Relaxed structures: Y2Hf2O7

A uniaxial stress strained Y2Hf2O7 along [110]. Positive strain is tensile. Indices refer to the conventional cell of the ordered crystal (Fd-3m). The atoms and the rest of the lattice relaxed, so that the only stress is the imposed one.

Y2Hf2O7 (Fd-3m), -1% uniaxial strain along [110], relaxed in PBE (VASP):
{"group": "Imma", "cell": {"a": 7.352, "b": 7.45, "c": 10.526}, "sites": [["Hf", "4b", 0, 0, 0.5], ["Hf", "4c", 0.25, 0.25, 0.25], ["O", "4e", 0, 0.25, 0.1612], ["O", "4e", 0, 0.25, 0.5876], ["O", "4e", 0, 0.25, 0.8756], ["O", "16j", 0.2132, 0.0374, 0.3747], ["Y", "4a", 0, 0, 0], ["Y", "4d", 0.25, 0.25, 0.75]]}

Y2Hf2O7 (Fd-3m), -0.5% uniaxial strain along [110], relaxed in PBE (VASP):
{"group": "Imma", "cell": {"a": 7.389, "b": 7.438, "c": 10.514}, "sites": [["Hf", "4b", 0, 0, 0.5], ["Hf", "4c", 0.25, 0.25, 0.25], ["O", "4e", 0, 0.25, 0.1617], ["O", "4e", 0, 0.25, 0.5877], ["O", "4e", 0, 0.25, 0.8753], ["O", "16j", 0.213, 0.0373, 0.3749], ["Y", "4a", 0, 0, 0], ["Y", "4d", 0.25, 0.25, 0.75]]}

Y2Hf2O7 (Fd-3m), +0.5% uniaxial strain along [110], relaxed in PBE (VASP):
{"group": "Imma", "cell": {"a": 7.415, "b": 7.463, "c": 10.491}, "sites": [["Hf", "4b", 0, 0, 0.5], ["Hf", "4c", 0.25, 0.25, 0.25], ["O", "4e", 0, 0.25, 0.1621], ["O", "4e", 0, 0.25, 0.5873], ["O", "4e", 0, 0.25, 0.8753], ["O", "16j", 0.2129, 0.0375, 0.3749], ["Y", "4a", 0, 0, 0], ["Y", "4d", 0.25, 0.25, 0.75]]}

Y2Hf2O7 (Fd-3m), +1% uniaxial strain along [110], relaxed in PBE (VASP):
{"group": "Imma", "cell": {"a": 7.403, "b": 7.5, "c": 10.479}, "sites": [["Hf", "4b", 0, 0, 0.5], ["Hf", "4c", 0.25, 0.25, 0.25], ["O", "4e", 0, 0.25, 0.162], ["O", "4e", 0, 0.25, 0.5869], ["O", "4e", 0, 0.25, 0.8755], ["O", "16j", 0.213, 0.0377, 0.3748], ["Y", "4a", 0, 0, 0], ["Y", "4d", 0.25, 0.25, 0.75]]}

Y2Hf2O7 (Fd-3m), +1% uniaxial strain along [110], other dimensions held, relaxed in PBE (VASP):
{"group": "Imma", "cell": {"a": 7.426, "b": 7.5, "c": 10.502}, "sites": [["Hf", "4b", 0, 0, 0.5], ["Hf", "4c", 0.25, 0.25, 0.25], ["O", "4e", 0, 0.25, 0.1624], ["O", "4e", 0, 0.25, 0.5868], ["O", "4e", 0, 0.25, 0.8754], ["O", "16j", 0.2127, 0.0379, 0.3748], ["Y", "4a", 0, 0, 0], ["Y", "4d", 0.25, 0.25, 0.75]]}
